Relaxed structures: MgSc4In3

In MgSc4In3, one Sc atom in 16 (site 2 of 2) was replaced by Zr or Ta. All runs used one cell of 32 atoms, in which the atoms and the lattice relaxed.

MgSc4In3 (Pmma), relaxed in r2SCAN+SOC:
{"group": "Pmma", "cell": {"a": 10.266, "b": 6.53, "c": 5.325}, "sites": [["In", "2d", 0, 0.5, 0.5], ["In", "2e", 0.25, 0, 0.8698], ["In", "2f", 0.25, 0.5, 0.8767], ["Mg", "2c", 0, 0, 0.5], ["Sc", "4g", 0, 0.2504, 0], ["Sc", "4k", 0.25, 0.2515, 0.3815]]}

MgSc4In3 (Pmma), relaxed in HSE06:
{"group": "Pmma", "cell": {"a": 10.279, "b": 6.508, "c": 5.354}, "sites": [["In", "2d", 0, 0.5, 0.5], ["In", "2e", 0.25, 0, 0.8619], ["In", "2f", 0.25, 0.5, 0.8698], ["Mg", "2c", 0, 0, 0.5], ["Sc", "4g", 0, 0.2495, 0], ["Sc", "4k", 0.25, 0.2508, 0.3749]]}

MgSc4In3 (Pmma), relaxed in HSE12s:
{"group": "Pmma", "cell": {"a": 10.306, "b": 6.506, "c": 5.372}, "sites": [["In", "2d", 0, 0.5, 0.5], ["In", "2e", 0.25, 0, 0.8589], ["In", "2f", 0.25, 0.5, 0.8672], ["Mg", "2c", 0, 0, 0.5], ["Sc", "4g", 0, 0.2496, 0], ["Sc", "4k", 0.25, 0.2508, 0.3718]]}

Zr substituting for Sc (site 2 of 2) in MgSc4In3 (Pmma), 1 in 16, relaxed in r2SCAN:
32
Lattice="0 6.5081 -5.3274 0 -6.5133 -5.3339 -10.2764 0 0" pbc="T T T"
In -7.707 -0.002 -9.958
Sc -2.569 -1.615 -8.632
Zr -2.569 1.631 -8.63
Mg -5.139 0 -7.996
Mg 0.001 0 -7.996
Sc -7.707 -1.643 -7.358
Sc -7.707 1.629 -7.341
In -2.569 -3.253 -5.995
In -2.569 -0.014 -6.009
In -2.569 3.265 -5.981
Sc -5.133 -4.888 -5.34
Sc -0.006 -4.888 -5.34
Sc -10.268 -1.64 -5.329
Sc -5.147 -1.64 -5.329
Sc -5.127 1.631 -5.343
Sc -0.011 1.631 -5.343
Sc -10.274 4.883 -5.33
Sc -5.141 4.883 -5.33
In -7.707 -3.27 -4.666
In -7.707 3.251 -4.661
In -7.707 0.001 -4.627
Sc -2.569 -1.67 -3.302
Sc -2.569 1.648 -3.308
In -10.265 -3.254 -2.669
In -5.149 -3.254 -2.669
Mg -5.138 -0.001 -2.671
Mg -0.001 -0.001 -2.671
In -10.274 3.255 -2.664
In -5.141 3.255 -2.664
Sc -7.707 -1.638 -2.025
Sc -7.707 1.634 -2.028
In -2.569 -0.006 -0.713

Zr substituting for Sc (site 2 of 2) in MgSc4In3 (Pmma), 1 in 16, relaxed in PBEsol:
32
Lattice="0 6.4654 -5.2568 0 -6.4694 -5.2618 -10.1726 0 0" pbc="T T T"
In -7.629 -0.001 -9.862
Sc -2.543 -1.604 -8.492
Zr -2.543 1.623 -8.491
In -10.171 -3.235 -7.89
In -5.088 -3.235 -7.89
Mg -10.171 0 -7.887
Mg -5.088 0 -7.887
Sc -7.629 -1.633 -7.286
Sc -7.629 1.621 -7.273
In -2.543 -3.229 -5.89
In -2.543 -0.011 -5.895
In -2.543 3.244 -5.876
Sc -5.079 -4.854 -5.265
Sc -0.008 -4.854 -5.265
Sc -10.164 -1.63 -5.256
Sc -5.095 -1.63 -5.256
Sc -5.078 1.623 -5.268
Sc -0.009 1.623 -5.268
Sc -10.169 4.85 -5.259
Sc -5.09 4.85 -5.259
In -7.629 -3.248 -4.632
In -7.629 0.001 -4.604
In -7.629 3.23 -4.628
Sc -2.543 -1.658 -3.234
Sc -2.543 1.638 -3.238
In -10.162 -3.233 -2.631
In -5.097 -3.233 -2.631
Mg -5.084 -0.001 -2.634
Mg -0.002 -0.001 -2.634
Sc -7.629 -1.629 -2.026
Sc -7.629 1.624 -2.026
In -2.543 -0.006 -0.67

Zr substituting for Sc (site 2 of 2) in MgSc4In3 (Pmma), 1 in 16, relaxed in r2SCAN+SOC:
32
Lattice="0 6.5068 -5.3252 0 -6.5121 -5.3319 -10.2715 0 0" pbc="T T T"
In -7.704 -0.002 -9.953
Sc -2.568 -1.615 -8.627
Zr -2.568 1.63 -8.625
Mg -5.137 0 -7.993
Mg 0.001 0 -7.993
Sc -7.704 -1.642 -7.357
Sc -7.704 1.629 -7.34
In -2.568 -3.252 -5.992
In -2.568 -0.014 -6.006
In -2.568 3.265 -5.978
Sc -5.13 -4.888 -5.339
Sc -0.006 -4.888 -5.339
Sc -10.262 -1.639 -5.327
Sc -5.145 -1.639 -5.327
Sc -5.125 1.631 -5.341
Sc -0.011 1.631 -5.341
Sc -10.269 4.882 -5.328
Sc -5.139 4.882 -5.328
In -7.704 -3.27 -4.665
In -7.704 3.25 -4.66
In -7.704 0.001 -4.625
Sc -2.568 -1.67 -3.3
Sc -2.568 1.648 -3.305
In -10.26 -3.254 -2.668
In -5.147 -3.254 -2.668
Mg -5.135 -0.001 -2.669
Mg 0 -0.001 -2.669
In -10.268 3.255 -2.663
In -5.139 3.255 -2.663
Sc -7.704 -1.638 -2.026
Sc -7.704 1.634 -2.029
In -2.568 -0.007 -0.713

Zr substituting for Sc (site 2 of 2) in MgSc4In3 (Pmma), 1 in 16, relaxed in HSE06:
32
Lattice="0 6.4861 -5.3511 0 -6.4944 -5.3615 -10.2797 0 0" pbc="T T T"
In -7.71 -0.004 -9.964
Sc -2.57 -1.61 -8.71
Zr -2.57 1.623 -8.704
In -10.276 -3.25 -8.036
In -5.143 -3.25 -8.036
Mg -5.138 -0.001 -8.036
Mg -0.002 -0.001 -8.036
Sc -7.71 -1.635 -7.361
Sc -7.71 1.617 -7.337
In -2.57 -3.242 -6.056
In -2.57 -0.015 -6.083
In -2.57 3.255 -6.043
Sc -5.132 -4.879 -5.369
Sc -0.008 -4.879 -5.369
Sc -10.272 -1.631 -5.353
Sc -5.148 -1.631 -5.353
Sc -5.124 1.62 -5.373
Sc -0.015 1.62 -5.373
Sc -10.277 4.869 -5.355
Sc -5.143 4.869 -5.355
In -7.71 -3.263 -4.653
In -7.71 0 -4.606
In -7.71 3.238 -4.646
Sc -2.57 -1.663 -3.35
Sc -2.57 1.64 -3.357
In -10.271 -3.246 -2.685
In -5.149 -3.246 -2.685
Mg -5.141 0 -2.683
Mg 0.001 0 -2.683
Sc -7.71 -1.631 -2.001
Sc -7.71 1.624 -2.006
In -2.57 -0.008 -0.752

Zr substituting for Sc (site 2 of 2) in MgSc4In3 (Pmma), 1 in 16, relaxed in HSE12s:
32
Lattice="0 6.4789 -5.3716 0 -6.4869 -5.3816 -10.3078 0 0" pbc="T T T"
In -7.731 -0.003 -9.985
Sc -2.577 -1.603 -8.759
Zr -2.577 1.621 -8.756
Mg -5.153 0 -8.066
Mg -0.001 0 -8.066
Sc -7.731 -1.633 -7.372
Sc -7.731 1.614 -7.347
In -2.577 -3.241 -6.094
In -2.577 -0.014 -6.123
In -2.577 3.25 -6.082
Sc -5.147 -4.874 -5.388
Sc -0.007 -4.874 -5.388
Sc -10.301 -1.629 -5.374
Sc -5.161 -1.629 -5.374
Sc -5.138 1.618 -5.395
Sc -0.016 1.618 -5.395
Sc -10.306 4.865 -5.375
Sc -5.156 4.865 -5.375
In -7.731 -3.259 -4.655
In -7.731 0 -4.608
In -7.731 3.234 -4.649
Sc -2.577 -1.663 -3.379
Sc -2.577 1.636 -3.386
In -10.299 -3.243 -2.695
In -5.163 -3.243 -2.695
Mg -5.155 0 -2.693
Mg 0.001 0 -2.693
In -10.305 3.24 -2.686
In -5.157 3.24 -2.686
Sc -7.731 -1.628 -1.991
Sc -7.731 1.622 -1.997
In -2.577 -0.006 -0.771

Ta substituting for Sc (site 2 of 2) in MgSc4In3 (Pmma), 1 in 16, relaxed in r2SCAN:
32
Lattice="0 6.4513 -5.3255 0 -6.4614 -5.3381 -10.2451 0 0" pbc="T T T"
In -7.684 0.009 -9.953
Sc -2.561 -1.527 -8.667
Ta -2.561 1.609 -8.707
In -5.11 -3.227 -7.99
In -0.013 -3.227 -7.99
Mg -5.086 0.042 -7.993
Mg -0.037 0.042 -7.993
In -5.1 3.191 -7.991
In -0.022 3.191 -7.991
Sc -7.684 -1.609 -7.353
Sc -7.684 1.61 -7.312
In -2.561 0.026 -6.052
In -2.561 -3.227 -6.014
In -2.561 3.191 -6.023
Sc -5.057 -4.853 -5.319
Sc -0.066 -4.853 -5.319
Sc -10.227 -1.619 -5.332
Sc -5.141 -1.619 -5.332
Sc -5.117 1.613 -5.334
Sc -0.006 1.613 -5.334
Sc -10.236 4.826 -5.325
Sc -5.132 4.826 -5.325
In -7.684 -3.264 -4.657
In -7.684 -0.003 -4.597
In -7.684 3.221 -4.635
Sc -2.561 -1.725 -3.343
Sc -2.561 1.635 -3.334
Mg -5.112 -0.011 -2.658
Mg -0.011 -0.011 -2.658
Sc -7.684 -1.651 -2.014
Sc -7.684 1.623 -1.997
In -2.561 -0.015 -0.735

Ta substituting for Sc (site 2 of 2) in MgSc4In3 (Pmma), 1 in 16, relaxed in PBEsol:
32
Lattice="0 6.4063 -5.2588 0 -6.4137 -5.2681 -10.1484 0 0" pbc="T T T"
In -7.611 0.009 -9.859
Ta -2.537 1.6 -8.57
Sc -2.537 -1.524 -8.536
In -5.063 -3.202 -7.886
In -0.011 -3.202 -7.886
Mg -5.041 0.037 -7.888
Mg -0.034 0.037 -7.888
In -5.052 3.172 -7.888
In -0.022 3.172 -7.888
Sc -7.611 -1.597 -7.279
Sc -7.611 1.602 -7.246
In -2.537 -3.202 -5.916
In -2.537 0.024 -5.949
In -2.537 3.173 -5.929
Sc -10.13 -1.608 -5.259
Sc -5.093 -1.608 -5.259
Sc -5.07 1.604 -5.261
Sc -0.004 1.604 -5.261
Sc -10.138 4.792 -5.257
Sc -5.084 4.792 -5.257
Sc -5.015 -4.815 -5.247
Sc -0.059 -4.815 -5.247
In -7.611 -3.238 -4.624
In -7.611 -0.002 -4.572
In -7.611 3.2 -4.601
Sc -2.537 -1.702 -3.28
Sc -2.537 1.626 -3.273
Mg -5.063 -0.009 -2.622
Mg -0.011 -0.009 -2.622
Sc -7.611 -1.641 -2.011
Sc -7.611 1.611 -1.997
In -2.537 -0.011 -0.698

Ta substituting for Sc (site 2 of 2) in MgSc4In3 (Pmma), 1 in 16, relaxed in r2SCAN+SOC:
32
Lattice="0 6.4531 -5.3219 0 -6.4634 -5.3347 -10.2412 0 0" pbc="T T T"
In -7.681 0.009 -9.95
Sc -2.56 -1.528 -8.657
Ta -2.56 1.61 -8.695
In -5.107 -3.228 -7.985
In -0.013 -3.228 -7.985
Mg -5.084 0.043 -7.987
Mg -0.036 0.043 -7.987
In -5.099 3.192 -7.986
In -0.022 3.192 -7.986
Sc -7.681 -1.61 -7.354
Sc -7.681 1.61 -7.312
In -2.56 -3.229 -6.006
In -2.56 0.026 -6.045
In -2.56 3.191 -6.015
Sc -5.056 -4.854 -5.316
Sc -0.065 -4.854 -5.316
Sc -10.223 -1.62 -5.329
Sc -5.139 -1.62 -5.329
Sc -5.114 1.613 -5.331
Sc -0.006 1.613 -5.331
Sc -10.231 4.828 -5.322
Sc -5.131 4.828 -5.322
In -7.681 -3.265 -4.658
In -7.681 -0.003 -4.598
In -7.681 3.222 -4.636
Sc -2.56 -1.726 -3.337
Sc -2.56 1.635 -3.327
Mg -5.11 -0.01 -2.656
Mg -0.011 -0.01 -2.656
Sc -7.681 -1.651 -2.017
Sc -7.681 1.623 -2.001
In -2.56 -0.014 -0.731

Ta substituting for Sc (site 2 of 2) in MgSc4In3 (Pmma), 1 in 16, relaxed in HSE06:
32
Lattice="0 6.4354 -5.351 0 -6.4498 -5.3689 -10.2489 0 0" pbc="T T T"
In -7.687 0.007 -9.964
Ta -2.562 1.604 -8.782
Sc -2.562 -1.507 -8.744
In -5.107 -3.223 -8.034
In -0.017 -3.223 -8.034
Mg -5.092 0.043 -8.036
Mg -0.033 0.043 -8.036
In -5.104 3.18 -8.034
In -0.021 3.18 -8.034
Sc -7.687 -1.61 -7.367
Sc -7.687 1.598 -7.311
In -2.562 -3.221 -6.075
In -2.562 0.026 -6.118
In -2.562 3.182 -6.074
Sc -5.052 -4.85 -5.356
Sc -0.072 -4.85 -5.356
Sc -10.234 -1.614 -5.364
Sc -5.14 -1.614 -5.364
Sc -5.109 1.602 -5.37
Sc -0.015 1.602 -5.37
Sc -10.239 4.82 -5.353
Sc -5.134 4.82 -5.353
In -7.687 -3.261 -4.645
In -7.687 -0.005 -4.584
In -7.687 3.21 -4.627
Sc -2.562 -1.732 -3.388
Sc -2.562 1.623 -3.377
Mg -5.114 -0.014 -2.675
Mg -0.011 -0.014 -2.675
Sc -7.687 -1.638 -1.993
Sc -7.687 1.611 -1.977
In -2.562 -0.019 -0.769

Ta substituting for Sc (site 2 of 2) in MgSc4In3 (Pmma), 1 in 16, relaxed in HSE12s:
32
Lattice="0 6.4286 -5.3692 0 -6.4435 -5.3878 -10.2736 0 0" pbc="T T T"
In -7.705 0.005 -9.981
Sc -2.568 -1.502 -8.791
Ta -2.568 1.602 -8.833
In -5.119 -3.22 -8.062
In -0.018 -3.22 -8.062
Mg -5.104 0.043 -8.066
Mg -0.033 0.043 -8.066
In -5.116 3.177 -8.063
In -0.021 3.177 -8.063
Sc -7.705 -1.61 -7.374
Sc -7.705 1.595 -7.319
In -2.568 0.027 -6.155
In -2.568 -3.219 -6.112
In -2.568 3.179 -6.11
Sc -5.062 -4.845 -5.372
Sc -0.075 -4.845 -5.372
Sc -10.259 -1.612 -5.384
Sc -5.152 -1.612 -5.384
Sc -5.125 1.601 -5.389
Sc -0.012 1.601 -5.389
Sc -10.265 4.813 -5.373
Sc -5.146 4.813 -5.373
In -7.705 -3.256 -4.645
In -7.705 -0.005 -4.583
In -7.705 3.205 -4.627
Sc -2.568 -1.733 -3.417
Sc -2.568 1.62 -3.406
Mg -5.127 -0.014 -2.684
Mg -0.01 -0.014 -2.684
Sc -7.705 -1.637 -1.981
Sc -7.705 1.61 -1.962
In -2.568 -0.02 -0.788
